Computed properties of MnCoIn (I4mm)

This crystal was derived from MnCoGa (I4mm) by replacing Ga by In.

How was it computed?
The geometry is from PBEsol (VASP, 500 eV cutoff) under symmetry constraints. Values from the hybrid HSE06 (our DFT code) follow a separate relaxation.

Computing times, on virtual CPUs of a shared AMD EPYC server
Method | k-points | One run
PBEsol (VASP) | 14×14×14 | not given
rMS-RPBEl (VASP) | 14×14×14 | not given
r2SCAN (our DFT code) | 14×14×14 | 60 s on 1 CPU
HSE06 (our DFT code) | 11×11×11 | 46 s on 8 CPUs
PBEsol+DMFT (w2dynamics) | 18×18×18 | not given
One run is the wall time to compute the 3-atom cell from scratch, at fixed geometry with those k-points, plus any analysis of its bands, orbitals and charges, which differs between methods. DMFT's k-points and times are for primitive cells, which can have fewer atoms, and one run covers its bands and all the iterations of its loop.

The formation energy's elemental references include antiferromagnetic fcc Mn. The anisotropy is the energy with the spins across an axis, as a mean over such directions, less that with them along it. Here that axis is the crystal's main axis of symmetry. It is the spin-orbit part alone, with no dipolar or shape energy, for a perfectly ordered crystal at 0 K, from the magnetic force theorem on a finer k-mesh than the one listed (in the first method, 21×21×21). In tests on 17 metals, PBEsol gave the measured sign for 16, but came within a factor of two for only 10. HSE06 tends to make a metal's bands too wide and its moments too large, so a GGA is often nearer to measurement. Bulk MnCoIn was computed with parallel spins. At its relaxed geometry under PBEsol, one antiparallel start ends about 40 meV per magnetic atom higher, and no other order was tried.

Where are the atoms?
data_MnCoIn
_symmetry_space_group_name_H-M 'I4mm'
_symmetry_Int_Tables_number 107
_cell_length_a 3.101
_cell_length_b 3.101
_cell_length_c 9.04
_cell_angle_alpha 90
_cell_angle_beta 90
_cell_angle_gamma 90
loop_
_atom_site_label
_atom_site_fract_x
_atom_site_fract_y
_atom_site_fract_z
Mn1 0 0 0.0152
Co1 0 0 0.6436
In1 0 0 0.3229

What is known of its stability?
At 0 K, PBEsol finds no imaginary vibration at the zone centre. In PBEsol it is unstable against its elements.

What does the calculation predict?
Property | Method and value
Formation energy (eV/atom) | PBEsol gives 0.111, HSE06 gives −0.154
Spin moment per atom (μB) | PBEsol gives 1.63, HSE06 gives 1.89
Volume per atom (Å³) | PBEsol gives 14.49, HSE06 gives 16.13
Magnetocrystalline anisotropy (positive for an easy axis), in meV/atom | PBEsol gives 0.047

It has no band gap in PBEsol, and the states at the Fermi level are mainly Co d and Mn d. It has none in HSE06 either. In our DFT code, PBEsol gives a magnetocrystalline anisotropy (positive for an easy axis) of 0.009 meV/atom. LDA in the program GPAW disagrees on the magnetocrystalline anisotropy (positive for an easy axis), giving 0.130 meV/atom. LDA in our DFT code has no result, as it relaxes the parent to another structure. Local-orbital LDA in the program CP2K has no result, as it failed a test of convergence. Dynamical mean-field theory (PBEsol+DMFT in w2dynamics; U = 7.3 eV and J = 0.88 eV on Co d; U = 6 eV and J = 0.76 eV on Mn d) describes the paramagnet at 600 K. Such results depend on U and J. The paramagnet is a bad metal, in which d electrons of Mn scatter too strongly to form quasiparticles, so it has no mass enhancement. It has unscreened d moments of up to 3.4 μB.